Relaxed structures: InGa3Sb4

In InGa3Sb4, one Ga atom in 12 was replaced by Cd or Sn. All runs used one cell of 32 atoms, in which the atoms and the lattice relaxed.

Cd substituting for Ga in InGa3Sb4 (P-43m), 1 in 12, relaxed in r2SCAN (VASP):
{"group": "I-42m", "cell": {"a": 12.498, "c": 12.555}, "sites": [["Cd", "2a", 0, 0, 0], ["Ga", "2b", 0, 0, 0.5], ["Ga", "4c", 0, 0.5, 0], ["Ga", "16j", 0.0023, 0.2513, 0.2525], ["In", "8i", 0.2499, 0.2499, 0.5015], ["Sb", "8i", 0.1203, 0.1203, 0.6291], ["Sb", "8i", 0.1247, 0.1247, 0.1353], ["Sb", "16j", 0.119, 0.3778, 0.8722]]}

Cd substituting for Ga in InGa3Sb4 (P-43m), 1 in 12, relaxed in PBEsol (VASP):
{"group": "I-42m", "cell": {"a": 12.452, "c": 12.494}, "sites": [["Cd", "2a", 0, 0, 0], ["Ga", "2b", 0, 0, 0.5], ["Ga", "4c", 0, 0.5, 0], ["Ga", "16j", 0.0022, 0.2515, 0.2523], ["In", "8i", 0.2498, 0.2498, 0.5017], ["Sb", "8i", 0.1202, 0.1202, 0.6294], ["Sb", "8i", 0.1243, 0.1243, 0.1348], ["Sb", "16j", 0.1191, 0.3777, 0.8722]]}

Sn substituting for Ga in InGa3Sb4 (P-43m), 1 in 12, relaxed in r2SCAN (VASP):
{"group": "I-42m", "cell": {"a": 12.566, "c": 12.607}, "sites": [["Ga", "2b", 0, 0, 0.5], ["Ga", "4c", 0, 0.5, 0], ["Ga", "16j", 0.0012, 0.2525, 0.7469], ["In", "8i", 0.2481, 0.2481, 0.4983], ["Sb", "8i", 0.1204, 0.1204, 0.6286], ["Sb", "8i", 0.1283, 0.1283, 0.1377], ["Sb", "16j", 0.1196, 0.379, 0.8717], ["Sn", "2a", 0, 0, 0]]}

Sn substituting for Ga in InGa3Sb4 (P-43m), 1 in 12, relaxed in PBEsol (VASP):
{"group": "I-42m", "cell": {"a": 12.512, "c": 12.547}, "sites": [["Ga", "2b", 0, 0, 0.5], ["Ga", "4c", 0, 0.5, 0], ["Ga", "16j", 0.0018, 0.2525, 0.747], ["In", "8i", 0.2482, 0.2482, 0.4981], ["Sb", "8i", 0.1205, 0.1205, 0.6285], ["Sb", "8i", 0.1283, 0.1283, 0.1377], ["Sb", "16j", 0.1199, 0.3792, 0.8716], ["Sn", "2a", 0, 0, 0]]}
